Relaxed structures: ZrGeSi4N8

In ZrGeSi4N8, every Zr atom was replaced by Ti, Hf or Pb. Each began in the structure of ZrGeSi4N8, and the atoms and the lattice relaxed within its symmetry.

ZrGeSi4N8 (F-43m), relaxed in PBE (GPAW):
{"group": "F-43m", "cell": {"a": 8.151}, "sites": [["Ge", "4b", 0, 0, 0.5], ["N", "16e", 0.1082, 0.1082, 0.1082], ["N", "16e", 0.1372, 0.1372, 0.6372], ["Si", "16e", 0.1231, 0.1231, 0.8769], ["Zr", "4c", 0.25, 0.25, 0.25]]}

TiGeSi4N8 (F-43m), relaxed in PBE (GPAW):
{"group": "F-43m", "cell": {"a": 8.028}, "sites": [["Ge", "4b", 0, 0, 0.5], ["N", "16e", 0.1123, 0.1123, 0.1123], ["N", "16e", 0.137, 0.137, 0.637], ["Si", "16e", 0.1244, 0.1244, 0.8756], ["Ti", "4c", 0.25, 0.25, 0.25]]}

HfGeSi4N8 (F-43m), relaxed in PBE (GPAW):
{"group": "F-43m", "cell": {"a": 8.15}, "sites": [["Ge", "4b", 0, 0, 0.5], ["Hf", "4c", 0.25, 0.25, 0.25], ["N", "16e", 0.1083, 0.1083, 0.1083], ["N", "16e", 0.1372, 0.1372, 0.6372], ["Si", "16e", 0.1231, 0.1231, 0.8769]]}

PbGeSi4N8 (F-43m), relaxed in PBE (GPAW):
{"group": "F-43m", "cell": {"a": 8.2}, "sites": [["Ge", "4b", 0, 0, 0.5], ["N", "16e", 0.1049, 0.1049, 0.1049], ["N", "16e", 0.1372, 0.1372, 0.6372], ["Pb", "4c", 0.25, 0.25, 0.25], ["Si", "16e", 0.1239, 0.1239, 0.8761]]}
